Relaxed structures: MgHfTa2O8

One point defect at a time was put into MgHfTa2O8: O vacancy (site 2 of 4); Ta vacancy (site 1 of 2); Hf interstitial. The perfect cell has 24 atoms. Its lattice was held, and the atoms relaxed.

A neutral O vacancy (site 2 of 4) in MgHfTa2O8 (C2), 24-atom cell, relaxed in PBE (Quantum ESPRESSO):
23
Lattice="-2.6789 -5.3983 2.5362 -2.6789 5.3983 2.5362 -4.5363 0 -5.0726" pbc="T T T"
O -5.925 2.306 -3.455
Ta -4.768 1.085 -2.573
O -6.012 -2.251 -1.666
O -3.589 2.235 -1.62
O -6.061 -4.986 -1.278
O -3.553 -0.338 -1.263
O -6.15 0.439 -1.336
O -3.665 -3.135 -0.886
O -6.168 3.134 -0.836
Mg -4.97 -1.562 -0.006
Hf -2.448 1.467 -0.036
Ta -4.935 4.3 -0.006
Hf -7.377 1.475 0.055
O -3.766 3.107 0.88
O -3.759 -4.987 1.242
O -6.304 -0.339 1.234
O -1.338 -0.336 1.227
O -3.732 0.438 1.298
O -3.949 -2.237 1.702
Ta -2.682 -1.092 2.506
Ta -5.11 1.085 2.507
Mg -2.742 3.79 2.582
O -3.969 2.163 3.517

A neutral Hf interstitial in MgHfTa2O8 (C2), 24-atom cell, relaxed in PBE (Quantum ESPRESSO):
25
Lattice="-2.6789 -5.3983 2.5362 -2.6789 5.3983 2.5362 -4.5363 0 -5.0726" pbc="T T T"
O -5.94 2.453 -3.278
Ta -4.723 1.075 -2.731
O -6.123 -2.224 -1.647
O -3.451 2.073 -1.574
O -6.308 0.565 -1.424
O -3.887 -0.416 -1.26
O -5.859 -5.105 -1.23
O -8.626 -0.302 -1.199
O -6.11 3.067 -0.713
Hf -7.789 1.605 -0.086
Mg -4.947 -1.855 0
Hf -4.947 1.318 0
Ta -4.947 4.445 0
Hf -2.105 1.605 0.086
O -3.784 3.067 0.713
O -4.035 -5.105 1.23
O -1.268 -0.302 1.198
O -6.007 -0.416 1.26
O -3.586 0.565 1.424
O -3.771 -2.224 1.647
O -6.443 2.073 1.574
Ta -2.679 -0.925 2.536
Mg -2.679 3.85 2.536
Ta -5.171 1.075 2.731
O -3.953 2.453 3.277
